Relaxed structures: CdHgZnTe3

The outermost plane of Te on both faces of a (010) film of CdHgZnTe3 was replaced by S or Se. The film has 24 atoms in its cell. They relaxed, at the in-plane lattice that an earlier step gave it.

A (010) film of CdHgZnTe3, about 9 Å thick ({100} on the underlying tetragonal axes), relaxed in PBE:
24
Lattice="4.5715 0 0 0 19.5275 0 0 0 19.8658" pbc="T T F"
Te 0 4.947 6.238
Te 0 11.058 6.282
Te 0 18.081 6.304
Hg 2.286 3.562 7.091
Cd 2.286 16.683 7.093
Zn 2.286 9.991 7.155
Hg 0 12.753 8.544
Cd 0 6.416 8.649
Zn 0 19.434 8.574
Te 2.286 1.378 8.84
Te 2.286 14.49 8.831
Te 2.286 8.135 9.009
Te 0 17.899 10.857
Te 0 4.727 11.035
Te 0 11.141 11.026
Cd 2.286 16.18 11.216
Hg 2.286 2.989 11.321
Zn 2.286 9.67 11.292
Zn 0 0.227 12.711
Cd 0 6.919 12.773
Hg 0 13.326 12.775
Te 2.286 1.295 13.584
Te 2.286 8.317 13.561
Te 2.286 14.711 13.628

A (010) film of CdHgZnTe3, about 9 Å thick ({100} on the underlying tetragonal axes), with S for the outermost Te, relaxed in PBE:
24
Lattice="4.5715 0 0 0 19.5275 0 0 0 20.3926" pbc="T T F"
S 0 4.783 6.937
S 0 10.984 6.986
S 0 17.949 7.053
Hg 2.286 3.693 7.469
Zn 2.286 10.159 7.501
Cd 2.286 16.887 7.504
Hg 0 12.757 8.819
Cd 0 6.375 8.906
Zn 0 19.379 8.873
Te 2.286 14.501 9.03
Te 2.286 1.343 9.056
Te 2.286 8.118 9.165
Te 0 17.882 11.227
Te 0 11.107 11.337
Te 0 4.737 11.362
Zn 2.286 9.615 11.52
Cd 2.286 16.139 11.486
Hg 2.286 2.993 11.573
Zn 0 0.396 12.891
Cd 0 7.123 12.889
Hg 0 13.457 12.924
S 2.286 8.185 13.34
S 2.286 1.22 13.406
S 2.286 14.547 13.456

A (010) film of CdHgZnTe3, about 9 Å thick ({100} on the underlying tetragonal axes), with Se for the outermost Te, relaxed in PBE:
24
Lattice="4.5715 0 0 0 19.5275 0 0 0 20.3926" pbc="T T F"
Se 0 4.865 6.754
Se 0 11.027 6.793
Se 0 18.01 6.845
Hg 2.286 3.647 7.42
Cd 2.286 16.804 7.44
Zn 2.286 10.097 7.464
Hg 0 12.74 8.844
Cd 0 6.385 8.926
Zn 0 19.39 8.867
Te 2.286 1.352 9.064
Te 2.286 14.489 9.05
Te 2.286 8.123 9.209
Te 0 17.887 11.184
Te 0 4.725 11.342
Te 0 11.116 11.329
Hg 2.286 2.976 11.549
Zn 2.286 9.626 11.526
Cd 2.286 16.148 11.466
Zn 0 0.334 12.929
Cd 0 7.04 12.952
Hg 0 13.41 12.972
Se 2.286 8.247 13.548
Se 2.286 1.263 13.599
Se 2.286 14.628 13.639
